Relaxed structures: Ta4Nb3C7

Biaxial strain was applied to Ta4Nb3C7 in the (0001) plane. Positive strain is tensile. Indices refer to the conventional cell of the ordered crystal (R-3m). On the cubic axes of the simpler crystal in which Nb and Ta aren't told apart, (0001) is of the type {111}. The atoms and the rest of the lattice relaxed, so that the only stress is the imposed one.

Ta4Nb3C7 (R-3m), -3% biaxial strain in the (0001) plane, relaxed in PBEsol (Quantum ESPRESSO):
{"group": "R-3m", "cell": {"a": 3.047, "c": 55.123}, "sites": [["C", "3a", 0, 0, 0], ["C", "6c", 0, 0, 0.1426], ["C", "6c", 0, 0, 0.286], ["C", "6c", 0, 0, 0.4288], ["Nb", "3b", 0, 0, 0.5], ["Nb", "6c", 0, 0, 0.0715], ["Ta", "6c", 0, 0, 0.2143], ["Ta", "6c", 0, 0, 0.3571]]}

Ta4Nb3C7 (R-3m), -1.5% biaxial strain in the (0001) plane, relaxed in PBEsol (Quantum ESPRESSO):
{"group": "R-3m", "cell": {"a": 3.095, "c": 54.488}, "sites": [["C", "3a", 0, 0, 0], ["C", "6c", 0, 0, 0.1426], ["C", "6c", 0, 0, 0.286], ["C", "6c", 0, 0, 0.4288], ["Nb", "3b", 0, 0, 0.5], ["Nb", "6c", 0, 0, 0.0714], ["Ta", "6c", 0, 0, 0.2143], ["Ta", "6c", 0, 0, 0.3572]]}

Ta4Nb3C7 (R-3m), +1.5% biaxial strain in the (0001) plane, relaxed in PBEsol (Quantum ESPRESSO):
{"group": "R-3m", "cell": {"a": 3.189, "c": 53.283}, "sites": [["C", "3a", 0, 0, 0], ["C", "6c", 0, 0, 0.1425], ["C", "6c", 0, 0, 0.2861], ["C", "6c", 0, 0, 0.4289], ["Nb", "3b", 0, 0, 0.5], ["Nb", "6c", 0, 0, 0.0712], ["Ta", "6c", 0, 0, 0.2143], ["Ta", "6c", 0, 0, 0.3574]]}

Ta4Nb3C7 (R-3m), +3% biaxial strain in the (0001) plane, relaxed in PBEsol (Quantum ESPRESSO):
{"group": "R-3m", "cell": {"a": 3.236, "c": 52.706}, "sites": [["C", "3a", 0, 0, 0], ["C", "6c", 0, 0, 0.1425], ["C", "6c", 0, 0, 0.2861], ["C", "6c", 0, 0, 0.4289], ["Nb", "3b", 0, 0, 0.5], ["Nb", "6c", 0, 0, 0.0712], ["Ta", "6c", 0, 0, 0.2142], ["Ta", "6c", 0, 0, 0.3575]]}

Ta4Nb3C7 (R-3m), +3% biaxial strain in the (0001) plane, other dimensions held, relaxed in PBEsol (Quantum ESPRESSO):
{"group": "R-3m", "cell": {"a": 3.236, "c": 53.872}, "sites": [["C", "3a", 0, 0, 0], ["C", "6c", 0, 0, 0.1425], ["C", "6c", 0, 0, 0.2861], ["C", "6c", 0, 0, 0.4289], ["Nb", "3b", 0, 0, 0.5], ["Nb", "6c", 0, 0, 0.0712], ["Ta", "6c", 0, 0, 0.2142], ["Ta", "6c", 0, 0, 0.3575]]}
